Orthorhombic ScInN2 from first principles

This crystal was built from ScAlN2 (R-3m; itself made from ScN by substitution) by relaxing it anew from a structure of space group Pna21, then replacing Al by In.

Method
Quantum ESPRESSO relaxed the cell in PBE, with PseudoDojo 0.4.1 norm-conserving PBE pseudopotentials, cutoffs of 80 Ry for the orbitals and 320 Ry for the density, and Gaussian smearing of 0.02 eV. That geometry also served for the hybrid HSE06 (VASP). A copy was also relaxed with the machine-learned potential PET-OMAD-S.

Computing times, on virtual CPUs of a shared server
Method | k-points | One run
PBE (Quantum ESPRESSO) | 4×4×5 | 5.5 min on 8 CPUs
r2SCAN (VASP) | 4×4×5 | not given
HSE06 (VASP) | 2×2×3 | not given
PET-OMAD-S | n/a | under 1 s on 1 CPU
One run is the wall time to compute the 16-atom cell from scratch, at fixed geometry with those k-points, plus any analysis of its bands, orbitals and charges, which differs between methods.

Structure
The crystal is orthorhombic (Pna21). Its primitive cell in extended XYZ format, in Å:
16
Lattice="6.1669 0 0 0 7.1048 0 0 0 5.5732" pbc="T T T"
N 3.555 6.267 2.037
N 2.612 0.837 4.823
N 5.695 2.715 4.823
N 0.471 4.39 2.037
N 3.616 2.623 2.132
N 2.551 4.482 4.918
N 5.634 6.175 4.918
N 0.533 0.93 2.132
In 3.614 2.664 5.502
In 2.553 4.441 2.716
In 5.637 6.216 2.716
In 0.53 0.889 5.502
Sc 3.605 6.211 5.499
Sc 2.562 0.894 2.713
Sc 5.645 2.659 2.713
Sc 0.522 4.446 5.499

Properties
Property | Method and value
Band gap (eV) | PBE gives 1.98, HSE06 gives 3.01
Formation energy (eV/atom) | PBE gives −0.785, PET-OMAD-S gives −0.892
Volume per atom (Å³) | PBE gives 15.26, PET-OMAD-S gives 14.79
Bulk modulus (GPa) | PET-OMAD-S gives 137
Harmonic-mean electron mass (m_e) | PBE gives 0.506

In PBE the gap is indirect; the valence edge is mainly N p.

Stability
At 0 K, PET-OMAD-S finds no imaginary vibration in a supercell of 64 atoms.